Computed properties of ScPtAuAl (F-43m)

ScPtAuAl was derived from ScPtCuIn (F-43m) by replacing In by Ga, then replacing Ga by Al, then replacing Cu by Au.

How was it computed?
The geometry is from r2SCAN (our DFT code, 500 eV cutoff) under symmetry constraints. Values from the hybrid HSE06 (our DFT code), PBEsol (our DFT code) and the hybrid HSEsol+SOC (our DFT code) follow a separate relaxation.

Computing times, on virtual CPUs of a shared Intel Xeon server
Method | k-points | One run
r2SCAN (our DFT code) | 10×10×10 | 95 s on 1 CPU
r2SCAN (VASP) | 10×10×10 | not given
PBEsol (our DFT code) | 10×10×10 | 54 s on 1 CPU
HLE17 (VASP) | 10×10×10 | not given
r2SCAN+D3(BJ)-ATM (our DFT code) | 10×10×10 | 71 s on 1 CPU
HSE06 (our DFT code) | 8×8×8 | 1.8 min on 4 CPUs
HSEsol+SOC (our DFT code) | 8×8×8 | 3.2 min on 16 CPUs
RPA@r2SCAN (VASP) | n/a | not given
One run is the wall time to compute the 4-atom cell from scratch, at fixed geometry with those k-points, plus any analysis of its bands, orbitals and charges, which differs between methods. The RPA's time for a cell covers about twenty starts of its program, on the primitive cell and several k-meshes, which count as one run.

A machine-learned potential finds that this structure, once disturbed, distorts and gains at least 10 meV per atom. r2SCAN: This metal's shear constants change too much with the k-mesh or smearing to give. HSE06 tends to make a metal's bands too wide and its moments too large, so a GGA is often nearer to measurement. HSEsol+SOC tends to make a metal's bands too wide and its moments too large, so a GGA is often nearer to measurement. HSEsol is HSE06's screened hybrid on PBEsol in place of PBE. The density of states is a broadened average over interpolated bands, and can be 20% or more from the value at the Fermi level itself.

Where are the atoms?
The crystal is cubic, F-43m (No. 216), with a = 6.451 Å. Its sites are Sc 4a (0, 0, 0); Au 4d (1/4, 1/4, 3/4); Al 4b (0, 0, 1/2); Pt 4c (1/4, 1/4, 1/4).

What is known of its stability?
At 0 K, PBEsol finds no imaginary vibration at the zone centre, though HSE06 finds almost no stiffness against one strain. The RPA's numerical error is about 5 meV per atom in a crystal with a clear gap and 15 in one without, or at times three times that, so it doesn't resolve smaller differences. In RPA@r2SCAN (VASP), at the r2SCAN geometry, this crystal's formation energy from the elements is −0.894 eV/atom.

What does the calculation predict?
Formation energy (eV/atom): r2SCAN gives −0.951, HSE06 gives −0.989, PBEsol gives −0.911
Volume per atom (Å³): r2SCAN gives 16.78, HSE06 gives 16.80, PBEsol gives 16.50, HSEsol+SOC gives 16.34
Bulk modulus (GPa): r2SCAN gives 149, PBEsol gives 151
Density of states at E_F (states/eV per atom): r2SCAN gives 0.43, HSE06 gives 0.38, PBEsol gives 0.46, HSEsol+SOC gives 0.37
Shear modulus (GPa): PBEsol gives 16
Debye temperature from elasticity (K): PBEsol gives 154

It has no band gap in r2SCAN. It has none in HSE06 or HSEsol+SOC either.